Relaxed structures: PtNiSi2

Biaxial strain was applied to PtNiSi2 in the (010) plane. Positive strain is tensile. Indices refer to the conventional cell of the ordered crystal (Pmc21). The atoms and the rest of the lattice relaxed, so that the only stress is the imposed one.

PtNiSi2 (Pmc21), +0.8% biaxial strain in the (010) plane, relaxed in PBE (VASP):
{"group": "Pmc2_1", "cell": {"a": 3.528, "b": 11.619, "c": 5.445}, "sites": [["Ni", "2a", 0, 0.0292, 0.5004], ["Ni", "2b", 0.5, 0.272, 0.998], ["Pt", "2a", 0, 0.4677, 0.0025], ["Pt", "2b", 0.5, 0.2146, 0.4966], ["Si", "2a", 0, 0.1567, 0.1642], ["Si", "2a", 0, 0.3217, 0.6962], ["Si", "2b", 0.5, 0.074, 0.8268], ["Si", "2b", 0.5, 0.4091, 0.3153]]}

PtNiSi2 (Pmc21), +1.6% biaxial strain in the (010) plane, relaxed in PBE (VASP):
{"group": "Pmc2_1", "cell": {"a": 3.556, "b": 11.526, "c": 5.488}, "sites": [["Ni", "2a", 0, 0.0293, 0.4996], ["Ni", "2b", 0.5, 0.2721, 0.9987], ["Pt", "2a", 0, 0.4674, 0.0019], ["Pt", "2b", 0.5, 0.2148, 0.4973], ["Si", "2a", 0, 0.1574, 0.1651], ["Si", "2a", 0, 0.3213, 0.6952], ["Si", "2b", 0.5, 0.0738, 0.8278], ["Si", "2b", 0.5, 0.4102, 0.3144]]}

PtNiSi2 (Pmc21), +2.4% biaxial strain in the (010) plane, relaxed in PBE (VASP):
{"group": "Pmc2_1", "cell": {"a": 3.584, "b": 11.435, "c": 5.531}, "sites": [["Ni", "2a", 0, 0.0293, 0.4988], ["Ni", "2b", 0.5, 0.2721, 0.9996], ["Pt", "2a", 0, 0.467, 0.0014], ["Pt", "2b", 0.5, 0.2149, 0.4981], ["Si", "2a", 0, 0.1582, 0.1659], ["Si", "2a", 0, 0.3209, 0.6941], ["Si", "2b", 0.5, 0.0735, 0.8287], ["Si", "2b", 0.5, 0.4113, 0.3135]]}

PtNiSi2 (Pmc21), +2.4% biaxial strain in the (010) plane, other dimensions held, relaxed in PBE (VASP):
{"group": "Pmc2_1", "cell": {"a": 3.584, "b": 11.714, "c": 5.531}, "sites": [["Ni", "2a", 0, 0.0284, 0.4979], ["Ni", "2b", 0.5, 0.2714, 0.0009], ["Pt", "2a", 0, 0.468, 0.9989], ["Pt", "2b", 0.5, 0.2161, 0.4997], ["Si", "2a", 0, 0.1569, 0.1677], ["Si", "2a", 0, 0.3218, 0.6964], ["Si", "2b", 0.5, 0.0749, 0.8263], ["Si", "2b", 0.5, 0.4102, 0.3121]]}
